Relaxed structures: BaSrPtO3

In BaSrPtO3, a fraction x of the Sr atoms was replaced by Pb. Every composition used one cell of 12 atoms with 2 of these sites, and the atoms and the lattice relaxed.

Ba2SrPbPt2O6 (Cm), relaxed in PBEsol:
{"group": "Cm", "cell": {"a": 13.567, "b": 3.971, "c": 7.52, "beta": 106.1}, "sites": [["Ba", "2a", 0.1451, 0, 0.075], ["Ba", "2a", 0.3538, 0.5, 0.9215], ["O", "2a", 0.1564, 0.5, 0.3317], ["O", "2a", 0.1589, 0.5, 0.8349], ["O", "2a", 0.3417, 0, 0.1788], ["O", "2a", 0.3452, 0, 0.6585], ["O", "2a", 0.4992, 0.5, 0.709], ["O", "2a", 0.4993, 0.5, 0.2912], ["Pb", "2a", 0.1488, 0, 0.5708], ["Pt", "2a", 0.0023, 0.5, 0.7517], ["Pt", "2a", 0.4985, 0, 0.2491], ["Sr", "2a", 0.3509, 0.5, 0.4278]]}

Ba2SrPbPt2O6 (Cm), relaxed in r2SCAN+rVV10:
{"group": "Cm", "cell": {"a": 13.634, "b": 3.999, "c": 7.504, "beta": 106.07}, "sites": [["Ba", "2a", 0.1445, 0, 0.0746], ["Ba", "2a", 0.354, 0.5, 0.9214], ["O", "2a", 0.1564, 0.5, 0.3343], ["O", "2a", 0.1587, 0.5, 0.8328], ["O", "2a", 0.3418, 0, 0.1807], ["O", "2a", 0.3452, 0, 0.6567], ["O", "2a", 0.4998, 0.5, 0.2897], ["O", "2a", 0.5, 0.5, 0.711], ["Pb", "2a", 0.1481, 0, 0.5702], ["Pt", "2a", 0.0021, 0.5, 0.7482], ["Pt", "2a", 0.4984, 0, 0.2525], ["Sr", "2a", 0.3508, 0.5, 0.4278]]}

BaPbPtO3 (C2/m), relaxed in PBEsol (doubtful: two programs disagree under PBEsol):
{"group": "C2/m", "cell": {"a": 13.81, "b": 3.969, "c": 7.501, "beta": 106.01}, "sites": [["Ba", "4i", 0.1477, 0, 0.0815], ["O", "4i", 0.0009, 0, 0.2919], ["O", "4i", 0.1472, 0.5, 0.3425], ["O", "4i", 0.1602, 0.5, 0.844], ["Pb", "4i", 0.1469, 0, 0.5668], ["Pt", "4i", 0.0066, 0.5, 0.7543]]}

BaPbPtO3 (C2/m), relaxed in r2SCAN+rVV10:
{"group": "C2/m", "cell": {"a": 13.894, "b": 3.997, "c": 7.489, "beta": 106.42}, "sites": [["Ba", "4i", 0.1478, 0, 0.0823], ["O", "4i", 0.0019, 0, 0.2912], ["O", "4i", 0.1476, 0.5, 0.3491], ["O", "4i", 0.1596, 0.5, 0.8457], ["Pb", "4i", 0.1463, 0, 0.5671], ["Pt", "4i", 0.0063, 0.5, 0.7507]]}

BaPbPtO3 (C2/m), relaxed in HSE06 (doubtful: this method may have relaxed the cell to another structure than the given one):
{"group": "C2/m", "cell": {"a": 13.873, "b": 4.02, "c": 7.851, "beta": 109.63}, "sites": [["Ba", "4i", 0.1502, 0, 0.0727], ["O", "4i", 0.0175, 0, 0.2569], ["O", "4i", 0.1549, 0.5, 0.8607], ["O", "4i", 0.1573, 0.5, 0.3772], ["Pb", "4i", 0.1459, 0, 0.5494], ["Pt", "4i", 0.0015, 0.5, 0.7425]]}
